Relaxed structures: TaNbP2

Biaxial strain was applied to TaNbP2 in the (001) plane. Positive strain is tensile. Indices refer to the conventional cell of the ordered crystal (Pmm2). On the tetragonal axes of the simpler crystal in which Nb and Ta aren't told apart, (001) is of the type {001}. The atoms and the rest of the lattice relaxed, so that the only stress is the imposed one.

TaNbP2 (Pmm2), -1% biaxial strain in the (001) plane, relaxed in PBEsol (GPAW):
{"group": "Pmm2", "cell": {"a": 3.283, "b": 3.283, "c": 11.401}, "sites": [["Nb", "1a", 0, 0, 0.5002], ["Nb", "1b", 0, 0.5, 0.2502], ["P", "1a", 0, 0, 0.9171], ["P", "1b", 0, 0.5, 0.6666], ["P", "1c", 0.5, 0, 0.1672], ["P", "1d", 0.5, 0.5, 0.4168], ["Ta", "1c", 0.5, 0, 0.7507], ["Ta", "1d", 0.5, 0.5, 0.0007]]}

TaNbP2 (Pmm2), -2% biaxial strain in the (001) plane, relaxed in PBEsol (GPAW):
{"group": "Pmm2", "cell": {"a": 3.25, "b": 3.25, "c": 11.518}, "sites": [["Nb", "1a", 0, 0, 0.5007], ["Nb", "1b", 0, 0.5, 0.2507], ["P", "1a", 0, 0, 0.9165], ["P", "1b", 0, 0.5, 0.6661], ["P", "1c", 0.5, 0, 0.1667], ["P", "1d", 0.5, 0.5, 0.4163], ["Ta", "1c", 0.5, 0, 0.7512], ["Ta", "1d", 0.5, 0.5, 0.0013]]}

TaNbP2 (Pmm2), -3% biaxial strain in the (001) plane, relaxed in PBEsol (GPAW):
{"group": "Pmm2", "cell": {"a": 3.216, "b": 3.217, "c": 11.644}, "sites": [["Nb", "1a", 0, 0, 0.5013], ["Nb", "1b", 0, 0.5, 0.2513], ["P", "1a", 0, 0, 0.916], ["P", "1b", 0, 0.5, 0.6655], ["P", "1c", 0.5, 0, 0.1662], ["P", "1d", 0.5, 0.5, 0.4157], ["Ta", "1c", 0.5, 0, 0.7517], ["Ta", "1d", 0.5, 0.5, 0.0018]]}

TaNbP2 (Pmm2), -3% biaxial strain in the (001) plane, other dimensions held, relaxed in PBEsol (GPAW):
{"group": "Pmm2", "cell": {"a": 3.216, "b": 3.217, "c": 11.291}, "sites": [["Nb", "1a", 0, 0, 0.5004], ["Nb", "1b", 0, 0.5, 0.2506], ["P", "1a", 0, 0, 0.9168], ["P", "1b", 0, 0.5, 0.666], ["P", "1c", 0.5, 0, 0.1672], ["P", "1d", 0.5, 0.5, 0.4165], ["Ta", "1c", 0.5, 0, 0.7509], ["Ta", "1d", 0.5, 0.5, 0.0011]]}
